CoIr3Pt8 (C2/m)

CoIr3Pt8 was built from RhPt2 (Immm) by replacing Rh by Ir, then replacing 25% of the Ir by Co in an ordered pattern.

We optimised the atoms and lattice with plane-wave PBEsol, keeping the symmetry. For comparison we relaxed it with the hybrid HISS, the machine-learned potential MACE-MPA-0 and r2SCAN.

Computing times, on virtual CPUs of a shared AMD EPYC server
Method | k-points | One run
PBEsol | 7×6×6 | 1.7 min on 2 CPUs
r2SCAN | 7×6×6 | 2 min on 2 CPUs
HISS | 7×6×6 | 2.6 min on 16 CPUs
MACE-MPA-0 | n/a | under 1 s on 1 CPU
PBEsol+DMFT (w2dynamics) | 8×6×6 | not given
One run is the wall time to compute the 12-atom cell from scratch, at fixed geometry with those k-points, plus any analysis of its bands, orbitals and charges, which differs between methods. DMFT's k-points and times are for primitive cells, which can have fewer atoms, and one run covers its bands and all the iterations of its loop.

HISS tends to make a metal's bands too wide and its moments too large, so a GGA is often nearer to measurement. HISS is a doubly range-separated hybrid on PBE, with exact exchange only at middle range. The density of states is a broadened average over interpolated bands, and can be 20% or more from the value at the Fermi level itself. Bulk CoIr3Pt8 was computed with parallel spins. At its relaxed geometry under PBEsol, the lower of two antiparallel starts ends about 15 meV per magnetic atom higher, and no other order was tried.

Monoclinic, C2/m (No. 12), with a = 9.074 Å, b = 8.220 Å, c = 4.730 Å, β = 100.2°
Co 2a (0, 0, 0)
Ir 4i (0.749, 0, 0.249), 2d (0, 1/2, 1/2)
Pt 4h (0, 0.162, 1/2), 8j (0.247, 0.164, 0.249), 4g (0, 0.333, 0)

At 0 K, PBEsol finds no imaginary vibration at the zone centre. In PBEsol it is unstable against its elements.

Formation energy (eV/atom): PBEsol gives 0.046, MACE-MPA-0 gives 0.037
Spin moment per atom (μB): PBEsol gives 0.28, HISS gives 0.91, r2SCAN gives 0.36
Volume per atom (Å³): PBEsol gives 14.47, MACE-MPA-0 gives 14.96
Bulk modulus (GPa): PBEsol gives 304, MACE-MPA-0 gives 281
Density of states within 0.4 eV of E_F (states/eV per atom): PBEsol gives 1.36, HISS gives 0.41, r2SCAN gives 1.15
Shear modulus (GPa): PBEsol gives 119, MACE-MPA-0 gives 99

It has no band gap in PBEsol, and the states at the Fermi level are mainly Pt d and Ir d. It has none in HISS either. Dynamical mean-field theory (PBEsol+DMFT in w2dynamics; U = 7.3 eV and J = 0.88 eV on Co d) describes the paramagnet at 600 K. Such results depend on U and J. The paramagnet is a metal whose quasiparticles are damped, so its mass enhancement is rough. It has a mass enhancement of 1.6 and unscreened d moments of up to 1.6 μB.